Relaxed structures: C4H9NO2Se

Hydrostatic pressure was applied to C4H9NO2Se. The atoms and the lattice relaxed at each pressure.

C4H9NO2Se (P-1), relaxed in r2SCAN+D3(BJ):
{"group": "P-1", "cell": {"a": 5.188, "b": 5.461, "c": 11.465, "alpha": 102.9, "beta": 91.87, "gamma": 107.1}, "sites": [["C", "2i", 0.1182, 0.6467, 0.6278], ["C", "2i", 0.1439, 0.4018, 0.665], ["C", "2i", 0.1708, 0.2481, 0.8597], ["C", "2i", 0.2362, 0.4767, 0.7997], ["H", "2i", 0.0517, 0.7529, 0.356], ["H", "2i", 0.1433, 0.6227, 0.8447], ["H", "2i", 0.2229, 0.079, 0.8089], ["H", "2i", 0.2789, 0.3078, 0.9494], ["H", "2i", 0.2888, 0.276, 0.5041], ["H", "2i", 0.3133, 0.012, 0.2364], ["H", "2i", 0.3384, 0.1112, 0.6051], ["H", "2i", 0.4557, 0.5741, 0.8124], ["H", "2i", 0.4631, 0.5711, 0.3839], ["N", "2i", 0.3419, 0.2987, 0.5945], ["O", "2i", 0.1118, 0.321, 0.3726], ["O", "2i", 0.3327, 0.802, 0.6056], ["Se", "2i", 0.2101, 0.8738, 0.1109]]}

C4H9NO2Se (P-1), at 1.5 GPa, relaxed in r2SCAN+D3(BJ):
{"group": "P-1", "cell": {"a": 5.086, "b": 5.414, "c": 11.124, "alpha": 103.48, "beta": 90.98, "gamma": 107.27}, "sites": [["C", "2i", 0.1096, 0.6439, 0.6294], ["C", "2i", 0.1318, 0.3966, 0.6667], ["C", "2i", 0.1523, 0.2441, 0.8669], ["C", "2i", 0.2193, 0.4743, 0.8056], ["H", "2i", 0.0674, 0.76, 0.3559], ["H", "2i", 0.1191, 0.6194, 0.8509], ["H", "2i", 0.2092, 0.0745, 0.8146], ["H", "2i", 0.2589, 0.3057, 0.9595], ["H", "2i", 0.2899, 0.2717, 0.502], ["H", "2i", 0.3327, 0.0259, 0.2353], ["H", "2i", 0.3328, 0.1046, 0.6058], ["H", "2i", 0.4421, 0.5765, 0.8198], ["H", "2i", 0.4649, 0.5722, 0.3808], ["N", "2i", 0.3374, 0.2942, 0.5954], ["O", "2i", 0.1218, 0.3171, 0.367], ["O", "2i", 0.3285, 0.7968, 0.6039], ["Se", "2i", 0.2374, 0.8839, 0.1056]]}

C4H9NO2Se (P-1), at 6 GPa, relaxed in r2SCAN+D3(BJ):
{"group": "P-1", "cell": {"a": 4.902, "b": 5.315, "c": 10.565, "alpha": 97.17, "beta": 99.16, "gamma": 110.55}, "sites": [["C", "2i", 0.3238, 0.36, 0.1213], ["C", "2i", 0.4776, 0.7085, 0.3325], ["C", "2i", 0.4818, 0.9946, 0.3656], ["C", "2i", 0.4918, 0.6537, 0.1892], ["H", "2i", 0.0693, 0.1994, 0.6129], ["H", "2i", 0.1118, 0.7807, 0.7689], ["H", "2i", 0.2378, 0.2325, 0.488], ["H", "2i", 0.2736, 0.2812, 0.8163], ["H", "2i", 0.2743, 0.5623, 0.3504], ["H", "2i", 0.2759, 0.517, 0.5926], ["H", "2i", 0.3571, 0.3234, 0.0231], ["H", "2i", 0.3784, 0.2152, 0.1736], ["H", "2i", 0.4008, 0.7818, 0.1379], ["N", "2i", 0.2623, 0.3132, 0.5852], ["O", "2i", 0.2375, 0.0259, 0.3426], ["O", "2i", 0.2672, 0.8152, 0.5913], ["Se", "2i", 0.1022, 0.7393, 0.9027]]}
